Crystal record: K2PdF4 (I4/mmm)

This crystal was derived from K2NiF4 (I4/mmm) by replacing Ni by Pd.

Method
Structure relaxed by PBE in the program GPAW. Relaxed separately: the machine-learned potential MACE-MPA-0.

Computing times, on virtual CPUs of a shared server
Method | k-points | One run
PBE (GPAW) | 10×10×10 | 3.2 min on 6 CPUs
rSCAN (VASP) | 10×10×10 | not given
MACE-MPA-0 | n/a | under 1 s on 1 CPU
One run is the wall time to compute the 7-atom cell from scratch, at fixed geometry with those k-points, plus any analysis of its bands, orbitals and charges, which differs between methods.

The density of states is a broadened average over interpolated bands, and can be 20% or more from the value at the Fermi level itself.

Structure
The crystal is tetragonal (I4/mmm). Its primitive cell in extended XYZ format, in Å:
7
Lattice="0 -4.372 0 -4.372 0 0 2.186 -2.186 -6.5481" pbc="T T T"
F -2.186 0 0
F 0 -2.186 0
F -2.186 -2.186 -4.433
F 0 -4.372 -2.115
K -2.186 -2.186 -1.835
K 0 -4.372 -4.713
Pd 0 0 0

Stability
At 0 K, MACE-MPA-0 finds it unstable, with imaginary vibration in a supercell of 28 atoms (down to 113i cm⁻¹).

Properties
Property | PBE | MACE-MPA-0
Formation energy (eV/atom) | −2.076 | n/a
Volume per atom (Å³) | 17.88 | 17.85
Bulk modulus (GPa) | n/a | 40
Density of states at E_F (states/eV per atom) | 0.25 | n/a

It has no band gap in PBE, and the states at the Fermi level are mainly Pd d and F p.